Relaxed structures: NbFe2

Biaxial strain was applied to NbFe2 in the (0001) plane. Positive strain is tensile. The atoms and the rest of the lattice relaxed, so that the only stress is the imposed one.

NbFe2 (P63/mmc), -1.5% biaxial strain in the (0001) plane, spin-polarized, relaxed in PBEsol (GPAW) (doubtful):
{"group": "P6_3/mmc", "cell": {"a": 4.645, "c": 7.841}, "sites": [["Fe", "2a", 0, 0, 0], ["Fe", "6h", 0.1704, 0.3407, 0.75], ["Nb", "4f", "1/3", "2/3", 0.0668]]}

NbFe2 (P63/mmc), -3% biaxial strain in the (0001) plane, spin-polarized, relaxed in PBEsol (GPAW) (doubtful):
{"group": "P6_3/mmc", "cell": {"a": 4.574, "c": 7.94}, "sites": [["Fe", "2a", 0, 0, 0], ["Fe", "6h", 0.1699, 0.3398, 0.75], ["Nb", "4f", "1/3", "2/3", 0.0679]]}

NbFe2 (P63/mmc), -4.5% biaxial strain in the (0001) plane, spin-polarized, relaxed in PBEsol (GPAW) (doubtful):
{"group": "P6_3/mmc", "cell": {"a": 4.504, "c": 8.063}, "sites": [["Fe", "2a", 0, 0, 0], ["Fe", "6h", 0.1694, 0.3387, 0.75], ["Nb", "4f", "1/3", "2/3", 0.0694]]}

NbFe2 (P63/mmc), -4.5% biaxial strain in the (0001) plane, other dimensions held, spin-polarized, relaxed in PBEsol (GPAW):
{"group": "P6_3/mmc", "cell": {"a": 4.504, "c": 7.755}, "sites": [["Fe", "2a", 0, 0, 0], ["Fe", "6h", 0.1702, 0.3403, 0.75], ["Nb", "4f", "1/3", "2/3", 0.0671]]}
